Relaxed structures: CdZnSSe

The amount of Br in CdZnSSe was varied, by putting it in place of one S atom in cells of 28 and 16 atoms. In each cell the atoms and the lattice relaxed.

CdZnSSe (R3m), relaxed in PBEsol (Quantum ESPRESSO):
{"group": "R3m", "cell": {"a": 4.048, "c": 19.88}, "sites": [["Cd", "3a", 0, 0, 0.502], ["S", "3a", 0, 0, 0.881], ["Se", "3a", 0, 0, 0.3699], ["Zn", "3a", 0, 0, 0.9971]]}

CdZnSSe (R3m), relaxed in PBEsol+U (VASP):
{"group": "R3m", "cell": {"a": 4.039, "c": 19.829}, "sites": [["Cd", "3a", 0, 0, 0.4982], ["S", "3a", 0, 0, 0.1183], ["Se", "3a", 0, 0, 0.6306], ["Zn", "3a", 0, 0, 0.0029]]}

Br substituting for S in CdZnSSe (R3m), 14.3% Br, relaxed in PBEsol (Quantum ESPRESSO):
{"group": "R3", "cell": {"a": 10.811, "c": 20.116}, "sites": [["Br", "3a", 0, 0, 0.548], ["Cd", "3a", 0, 0, 0.9262], ["Cd", "9b", 0.0531, 0.2643, 0.5985], ["Cd", "9b", 0.1426, 0.7139, 0.9266], ["S", "9b", 0.0477, 0.2361, 0.2138], ["S", "9b", 0.1416, 0.7118, 0.5467], ["Se", "3a", 0, 0, 0.0581], ["Se", "9b", 0.0485, 0.238, 0.7272], ["Se", "9b", 0.1417, 0.7161, 0.0581], ["Zn", "3a", 0, 0, 0.4168], ["Zn", "9b", 0.0457, 0.2359, 0.0982], ["Zn", "9b", 0.1431, 0.7163, 0.4311]]}

Br substituting for S in CdZnSSe (R3m), 14.3% Br, relaxed in PBEsol+U (VASP):
{"group": "R3", "cell": {"a": 10.781, "c": 20.081}, "sites": [["Br", "3a", 0, 0, 0.8327], ["Cd", "3a", 0, 0, 0.212], ["Cd", "9b", 0.0531, 0.264, 0.8844], ["Cd", "9b", 0.1429, 0.7141, 0.2123], ["S", "9b", 0.048, 0.2364, 0.4987], ["S", "9b", 0.1415, 0.7118, 0.8317], ["Se", "3a", 0, 0, 0.3442], ["Se", "9b", 0.0484, 0.238, 0.0135], ["Se", "9b", 0.1419, 0.716, 0.3442], ["Zn", "3a", 0, 0, 0.7033], ["Zn", "9b", 0.0459, 0.236, 0.384], ["Zn", "9b", 0.1429, 0.7161, 0.717]]}

Br substituting for S in CdZnSSe (R3m), 25% Br, relaxed in PBEsol (Quantum ESPRESSO):
{"group": "R3m", "cell": {"a": 8.176, "c": 20.421}, "sites": [["Br", "3a", 0, 0, 0.6184], ["Cd", "3a", 0, 0, 0.9994], ["Cd", "9b", 0.0333, 0.5166, 0.0031], ["S", "9b", 0.0044, 0.5022, 0.617], ["Se", "3a", 0, 0, 0.1292], ["Se", "9b", 0.1688, 0.3375, 0.4644], ["Zn", "3a", 0, 0, 0.4902], ["Zn", "9b", 0.1691, 0.3383, 0.8363]]}

Br substituting for S in CdZnSSe (R3m), 25% Br, relaxed in PBEsol+U (VASP):
{"group": "R3m", "cell": {"a": 8.151, "c": 20.392}, "sites": [["Br", "3a", 0, 0, 0.6182], ["Cd", "3a", 0, 0, 0.9994], ["Cd", "9b", 0.0358, 0.5179, 0.0034], ["S", "9b", 0.0049, 0.5025, 0.6159], ["Se", "3a", 0, 0, 0.1295], ["Se", "9b", 0.1684, 0.3368, 0.4651], ["Zn", "3a", 0, 0, 0.4916], ["Zn", "9b", 0.1689, 0.3378, 0.8361]]}
